Crystal record: V6Ir3NiPt2 (Cmmm)

V6Ir3NiPt2 was modelled from V2IrPt (P4/mmm) by replacing 33.3% of the Pt by Ni in an ordered pattern.

Method
We optimised the atoms and lattice with plane-wave r2SCAN, keeping the symmetry. For comparison we relaxed it with the hybrid HSE06 and PBEsol.

Computing times, on virtual CPUs of a shared Intel Xeon server
Method | k-points | One run
r2SCAN | 9×9×4 | 3.3 min on 1 CPU
PBEsol | 9×9×4 | 2.1 min on 1 CPU
r2SCAN (second run) | 9×9×4 | 1.8 min on 1 CPU
HSE06 | 9×9×4 | 1.7 min on 12 CPUs
One run is the wall time to compute the 12-atom cell from scratch, at fixed geometry with those k-points, plus any analysis of its bands, orbitals and charges, which differs between methods.

The properties listed below are for a state with no moment on Ni. HSE06 tends to make a metal's bands too wide and its moments too large, so a GGA is often nearer to measurement. The density of states is a broadened average over interpolated bands, and can be 20% or more from the value at the Fermi level itself.

Structure
The crystal is orthorhombic (Cmmm). Its primitive cell in POSCAR format:
V6Ir3NiPt2
1.0
2.6812 2.6812 0
-2.6834 5.3646 0
0 0 7.5027
V Ir Ni Pt
6 3 1 2
Direct
0 0 0.2475
0.3349 0.3301 0.2447
0.6651 0.6699 0.2447
0 0 0.7525
0.3349 0.3301 0.7553
0.6651 0.6699 0.7553
0.5 0 0
0.8332 0.3336 0
0.1668 0.6664 0
0.5 0 0.5
0.838 0.3241 0.5
0.162 0.6759 0.5

Stability
At 0 K, r2SCAN finds no imaginary vibration at the zone centre. Its r2SCAN energy of mixing from V2IrPt and V2IrNi in the P4/mmm structure is −17 meV/atom.

Properties
Formation energy (eV/atom): r2SCAN gives −0.521, HSE06 gives −0.546, PBEsol gives −0.487
Volume per atom (Å³): r2SCAN gives 13.49, HSE06 gives 13.33, PBEsol gives 13.29
Bulk modulus (GPa): PBEsol gives 273
Density of states within 0.4 eV of E_F (states/eV per atom): r2SCAN gives 0.86, HSE06 gives 0.63, PBEsol gives 0.91
Shear modulus (GPa): PBEsol gives 135
Debye temperature from elasticity (K): PBEsol gives 437

It has no band gap in r2SCAN, and the states at the Fermi level are mainly V d. It has none in HSE06 either.